Computed properties of In3BP4 (R3m)

This crystal was derived from In3GaP4 (R3m; itself made from InP by substitution) by replacing Ga by B.

VASP relaxed the cell in PBEsol, with PBE PAW potentials (B, P, In_d), a 520 eV cutoff, Gaussian smearing of 0.1 eV. A copy was also relaxed with the machine-learned potential PET-OMAD-S.

Computing times, on virtual CPUs of a shared server
Method | k-points | One run
PBEsol (VASP) | 10×10×10 | 4.4 min on 2 CPUs
PET-OMAD-S | n/a | under 1 s on 1 CPU
One run is the wall time to compute the 8-atom cell from scratch, at fixed geometry with those k-points, plus any analysis of its bands, orbitals and charges, which differs between methods.

A machine-learned potential finds that this structure, once disturbed, distorts and gains at least 95 meV per atom. The density of states is a broadened average over interpolated bands, and can be 20% or more from the value at the Fermi level itself. The orbitals' densities at the program's own Fermi level add up to more than the PBEsol density of states. Two such values in three are over 10% too low, and some by half. The formation energy's elemental references include orthorhombic P.

data_In3BP4
_symmetry_space_group_name_H-M 'R3m'
_symmetry_Int_Tables_number 160
_cell_length_a 3.933
_cell_length_b 3.933
_cell_length_c 39.209
_cell_angle_alpha 90
_cell_angle_beta 90
_cell_angle_gamma 120
loop_
_atom_site_label
_atom_site_fract_x
_atom_site_fract_y
_atom_site_fract_z
P1 0 0 0.0644
P2 0 0 0.8214
P3 0 0 0.552
P4 0 0 0.3081
B1 0 0 0.5027
In1 0 0 0.0005
In2 0 0 0.7568
In3 0 0 0.2442

Formation energy (eV/atom): PBEsol gives 0.058, PET-OMAD-S gives 0.054
Volume per atom (Å³): PBEsol gives 21.89, PET-OMAD-S gives 21.84
Bulk modulus (GPa): PET-OMAD-S gives 73
Density of states at E_F (states/eV per atom): PBEsol gives 0.03

It has no band gap in PBEsol, and the states at the Fermi level are mainly P p.

At 0 K, PET-OMAD-S finds no imaginary vibration in a supercell of 32 atoms. In PBEsol it is unstable against its elements.